Co5Cu3Al2 (Pm)

This crystal was derived from Cu4Al (R-3m; itself made from Cu by substitution) by replacing 62.5% of the Cu by Co in an ordered pattern.

Method
We optimised the atoms and lattice with plane-wave PBEsol in VASP, keeping the symmetry. For comparison we relaxed it with the machine-learned potential PET-OMat-S and r2SCAN (GPAW).

Computing times, on virtual CPUs of a shared Intel Xeon server
Method | k-points | One run
PBEsol (VASP) | 13×7×3 | not given
r2SCAN (GPAW) | 13×7×3 | 27 min on 8 CPUs
PET-OMat-S | n/a | under 1 s on 1 CPU
One run is the wall time to compute the 10-atom cell from scratch, at fixed geometry with those k-points, plus any analysis of its bands, orbitals and charges, which differs between methods.

The density of states is a broadened average over interpolated bands, and can be 20% or more from the value at the Fermi level itself. The spins were started parallel, and another order may lie lower.

Structure
The crystal is monoclinic (Pm). Its primitive cell in fractional coordinates:
a, b, c = 2.543, 4.496, 10.093 Å; α, β, γ = 100.38°, 90°, 90°
Al 0 0.9948 0.0047
Al 0.5 0.5008 0.0026
Co 0.5 0.9068 0.2041
Co 0 0.4058 0.1996
Co 0 0.8151 0.3949
Co 0 0.1949 0.5966
Co 0 0.5873 0.8022
Cu 0.5 0.3113 0.3992
Cu 0.5 0.6958 0.5987
Cu 0.5 0.0875 0.7974

Properties
Property | PBEsol | PET-OMat-S | r2SCAN
Formation energy (eV/atom) | 0.063 | 0.048 | n/a
Spin moment per atom (μB) | 0.65 | n/a | 0.86
Volume per atom (Å³) | 11.35 | 11.81 | n/a
Bulk modulus (GPa) | n/a | 151 | n/a
Density of states within 0.4 eV of E_F (states/eV per atom) | 1.02 | n/a | 0.60

It has no band gap in PBEsol, and the states at the Fermi level are mainly Co d. The force field EAM disagrees on the bulk modulus, giving 103 GPa.

Stability
At 0 K, PET-OMat-S finds no imaginary vibration in a supercell of 80 atoms. In PBEsol it is unstable against its elements.